Relaxed structures: Pd2GeSi

The amount of Ga in Pd2GeSi was varied, by putting it in place of one Ge atom in cells of 32 and 16 atoms. In each cell the atoms and the lattice relaxed.

Ga substituting for Ge in Pd2GeSi (Pmn21), 12.5% Ga, relaxed in PBE (VASP):
32
Lattice="5.8262 6.2947 0 -5.8274 6.2958 0 -5.8268 0.0006 6.88" pbc="T T T"
Si -0.383 2.68 0
Pd 1.42 4.351 0
Pd -1.337 5.087 0
Pd 4.453 5.095 0
Ga -3.289 6.739 0
Ge 2.525 6.747 0
Si -0.383 8.972 0
Pd 1.392 10.642 0
Pd -1.42 1.208 1.724
Ge -2.534 3.606 1.713
Si -5.434 5.847 1.706
Si 0.393 5.835 1.716
Pd -1.394 7.502 1.708
Pd 1.372 8.243 1.742
Pd -4.488 8.257 1.728
Ge -2.533 9.875 1.723
Pd -4.425 4.365 3.44
Pd -7.187 5.102 3.441
Pd -1.36 5.102 3.439
Ge -3.293 6.741 3.408
Si -6.227 8.991 3.445
Si -0.401 8.99 3.435
Pd -4.425 10.66 3.44
Ge -3.293 0.446 3.472
Pd -4.455 8.243 5.138
Pd -4.487 1.961 5.152
Ge -2.533 3.58 5.157
Si -5.434 5.835 5.164
Si 0.393 5.846 5.174
Pd -7.221 7.503 5.172
Pd -1.421 7.503 5.156
Ge -2.534 9.902 5.167

Ga substituting for Ge in Pd2GeSi (Pmn21), 25% Ga, relaxed in PBE (VASP):
16
Lattice="5.819 -0.0016 -3.4311 -5.819 0.0016 -3.4311 -0.0018 6.3031 3.4311" pbc="T T T"
Pd -1.405 1.209 -5.152
Ga -3.285 0.447 -3.431
Ge 2.529 0.446 -3.431
Si -0.414 2.69 -3.431
Pd 1.385 4.369 -3.431
Pd -1.405 1.209 -1.71
Pd -4.468 1.96 -1.693
Pd 1.351 1.958 -1.738
Ge -2.532 3.596 -1.698
Ge 3.287 3.594 -1.734
Si 0.395 5.854 -1.719
Si -0.37 2.686 0
Pd 1.416 4.357 0
Pd -1.335 5.099 0
Pd 4.443 5.097 0
Si 0.395 5.854 1.719
